BaSnTi2O6 (Amm2)

BaSnTi2O6 was built from BaSrTi2O6 (Amm2; itself made from BaTiO3 by substitution) by replacing Sr by Sn.

Method
VASP relaxed the cell in PBEsol, with PBE PAW potentials (O, Ti_sv, Sn_d, Ba_sv), a 520 eV cutoff, Gaussian smearing of 0.02 eV. That geometry also served for the hybrid HSE06 (VASP) and local-orbital PBE+U (SIESTA; U = 3.5 eV on Ti 3d).

Computing times, on virtual CPUs of a shared server
Method | k-points | One run
PBEsol (VASP) | 3×6×6 | not given
PBE+U (SIESTA) | 3×6×6 | 2.3 min on 4 CPUs
r2SCAN (VASP) | 3×6×6 | not given
HSE06 (VASP) | 2×4×4 | not given
One run is the wall time to compute the 10-atom cell from scratch, at fixed geometry with those k-points, plus any analysis of its bands, orbitals and charges, which differs between methods.

A machine-learned potential finds that this structure, once disturbed, distorts and gains at least 26 meV per atom.

Properties
Band gap (eV): PBEsol gives 1.66, HSE06 gives 2.72, PBE+U gives 2.08
Formation energy (eV/atom): PBEsol gives −2.793
Volume per atom (Å³): PBEsol gives 12.67
Harmonic-mean electron mass (m_e): PBEsol gives 0.843, PBE+U gives 0.958

In PBEsol the gap is indirect; the valence edge is mainly O p and Sn s; the conduction edge is mainly Ti d. The machine-learned potential SevenNet-0 disagrees on the volume per atom, giving 13.59 Å³.

Stability
At 0 K, PBEsol finds it unstable, with imaginary vibration at the zone centre (down to 32i cm⁻¹).

Structure
The crystal is orthorhombic (Amm2). Its primitive cell in POSCAR format:
BaSnTi2O6
1.0
0 -7.7995 0
-2.8828 0 2.8185
-2.8828 0 -2.8185
O Ti Sn Ba
6 2 1 1
Direct
0.2541 0.9754 0.473
0.2541 0.473 0.9754
0 0.4853 0.4853
0.7459 0.9754 0.473
0.7459 0.473 0.9754
0.5 0.4581 0.4581
0.2524 0.521 0.521
0.7476 0.521 0.521
0.5 0.0775 0.0775
0 0.0002 0.0002